Tetragonal ScInAl2As4 from first principles

ScInAl2As4 was built from ScInAl2N4 (P4/mmm; itself made from ScN by substitution) by replacing N by As.

PBEsol: plane-wave DFT (VASP), gave the structure
MACE-MPA-0: machine-learned potential, relaxed for itself

Computing times, on virtual CPUs of a shared server
Method | k-points | One run
PBEsol (VASP) | 10×10×4 | 3.2 min on 1 CPU
rSCAN (VASP) | 10×10×4 | 7.5 min on 1 CPU
MACE-MPA-0 | n/a | under 1 s on 1 CPU
One run is the wall time to compute the 8-atom cell from scratch, at fixed geometry with those k-points, plus any analysis of its bands, orbitals and charges, which differs between methods.

A machine-learned potential finds that this structure, once disturbed, distorts and gains at least 48 meV per atom. The density of states is a broadened average over interpolated bands, and can be 20% or more from the value at the Fermi level itself. In a related crystal, the density of states at E_F still moved on a denser k-mesh.

Property | Method and value
Formation energy (eV/atom) | PBEsol gives −0.402, MACE-MPA-0 gives −0.366
Volume per atom (Å³) | PBEsol gives 19.88, MACE-MPA-0 gives 20.49
Bulk modulus (GPa) | MACE-MPA-0 gives 74
Density of states at E_F (states/eV per atom) | PBEsol gives 0.31

It has no band gap in PBEsol.

At 0 K, MACE-MPA-0 finds it unstable, with imaginary vibration in a supercell of 32 atoms (down to 37i cm⁻¹).

Tetragonal, P4/mmm (No. 123), with a = 3.809 Å, c = 10.963 Å
As 2g (0, 0, 0.2519), 1d (1/2, 1/2, 1/2), 1c (1/2, 1/2, 0)
Al 2h (1/2, 1/2, 0.2521)
Sc 1b (0, 0, 1/2)
In 1a (0, 0, 0)